Computed properties of PtAlSi (F-43m)

This crystal was modelled from PtGaSi (F-43m) by replacing Ga by Al.

Our DFT code relaxed the cell in r2SCAN, with our DFT code's soft PAW datasets, plane waves to 500 eV, Gaussian smearing of 0.1 eV. A copy was also relaxed with PBEsol (our DFT code).

Computing times, on virtual CPUs of a shared AMD EPYC server
Method | k-points | One run
r2SCAN (our DFT code) | 11×11×11 | 20 s on 1 CPU
PBEsol (our DFT code) | 11×11×11 | 17 s on 1 CPU
r2SCAN+rVV10 (our DFT code) | 11×11×11 | 14 s on 1 CPU
HSE06 (our DFT code) | 9×9×9 | 29 s on 2 CPUs
RPA@r2SCAN (VASP) | n/a | not given
One run is the wall time to compute the 3-atom cell from scratch, at fixed geometry with those k-points, plus any analysis of its bands, orbitals and charges, which differs between methods. The RPA's time for a cell covers about twenty starts of its program, on the primitive cell and several k-meshes, which count as one run.

The plasma energy is the unscreened one, from the bands' slopes on the Fermi surface, which was sampled on a fine grid of its own, and not on the k-mesh. It is not the plasmon's energy, which is shifted by transitions between bands. Among metals that have been measured, Drude fits to optical data mostly come within 10% of such values for simple and noble metals. They are up to about 40% lower for transition metals and their compounds, and lower still for strongly correlated ones. Spin-orbit coupling can matter with Pt: in tests on metals with 5d elements, it lowered the plasma energy by 5% typically and 17% at most. The resistivity is only the part that phonons cause in a perfect, ordered crystal, by the Boltzmann equation with harmonic phonons and no thermal expansion. ABINIT's is scaled to our DFT code's PBEsol plasma energy. In tests, half of 74 compounds measured 1.1 to 2 times r2SCAN's value, or 1.2 to 2.1 times PBEsol's, in part from their defects. A quarter measured more, carbides often several times as much, and a few about a third less than was computed. Spin-orbit coupling is left out, and can matter with Pt: in tests with Ta, W, Re, Ir and Pt, leaving it out put the resistivity 4 to 36% low.

data_PtAlSi
_symmetry_space_group_name_H-M 'F-43m'
_symmetry_Int_Tables_number 216
_cell_length_a 5.798
_cell_length_b 5.798
_cell_length_c 5.798
_cell_angle_alpha 90
_cell_angle_beta 90
_cell_angle_gamma 90
loop_
_atom_site_label
_atom_site_fract_x
_atom_site_fract_y
_atom_site_fract_z
Si1 0.25 0.25 0.75
Al1 0.25 0.25 0.25
Pt1 0 0 0

At 0 K, r2SCAN finds no imaginary vibration in a supercell of 192 atoms. The RPA's numerical error is about 5 meV per atom in a crystal with a clear gap and 15 in one without, or at times three times that, so it doesn't resolve smaller differences. In RPA@r2SCAN (VASP), at the r2SCAN geometry, this crystal's formation energy from the elements is −0.711 eV/atom.

Property | r2SCAN | PBEsol
Formation energy (eV/atom) | −0.797 | −0.763
Volume per atom (Å³) | 16.24 | 16.20
Resistivity from phonons at 300 K (mean over directions), in μΩ cm | 9.5 | 10.2
Drude plasma energy (mean over directions), in eV | 7.27 | 7.12

It has no band gap in r2SCAN, and the states at the Fermi level are mainly Si p and Al p. It has none in HSE06 either.